Crystal record: Cd3PbSSe3 (Amm2)

This crystal was modelled from Ge4SSe3 (Cmmm; itself made from GeSe by substitution) by replacing Ge by Pb, then replacing 75% of the Pb by Cd in an ordered pattern.

Structure relaxed by PBEsol in the program VASP. Also run on that structure: the hybrid HSE06 (VASP). Relaxed separately: the machine-learned potential PET-MAD-S 1.6.

Computing times, on virtual CPUs of a shared Intel Xeon server
Method | k-points | One run
PBEsol (VASP) | 5×5×9 | 2.6 min on 1 CPU
HSE06 (VASP) | 6×6×10 | 40 min on 16 CPUs
PET-MAD-S 1.6 | n/a | under 1 s on 1 CPU
One run is the wall time to compute the 8-atom cell from scratch, at fixed geometry with those k-points, plus any analysis of its bands, orbitals and charges, which differs between methods. HSE06 (VASP) takes its exact exchange from every second k-point along each axis.

A machine-learned potential finds that this structure, once disturbed, distorts and gains at least 17 meV per atom. The formation energy's elemental references include the S8 molecule. HSE06 tends to make a metal's bands too wide and its moments too large, so a GGA is often nearer to measurement. The density of states is a broadened average over interpolated bands, and can be 20% or more from the value at the Fermi level itself.

The crystal is orthorhombic, Amm2 (No. 38), with a = 4.027 Å, b = 11.402 Å, c = 8.050 Å. Its sites are S 2b (1/2, 0, 0.517); Cd 2a (0, 0, 0.741), 4e (1/2, 0.2530, 0.001); Pb 2a (0, 0, 0.255); Se 4d (0, 0.2591, 0.250), 2b (1/2, 0, 0.985).

Formation energy (eV/atom): PBEsol gives −0.488, PET-MAD-S 1.6 gives −0.666
Volume per atom (Å³): PBEsol gives 23.10, PET-MAD-S 1.6 gives 23.84
Bulk modulus (GPa): PBEsol gives 68
Density of states within 0.4 eV of E_F (states/eV per atom): PBEsol gives 0.15, HSE06 gives 0.08
Shear modulus (GPa): PBEsol gives 29
Debye temperature from elasticity (K): PBEsol gives 231

It has no band gap in PBEsol. It has none in HSE06 either.

At 0 K, PET-MAD-S 1.6 finds it unstable, with imaginary vibration at the zone centre (down to 41i cm⁻¹).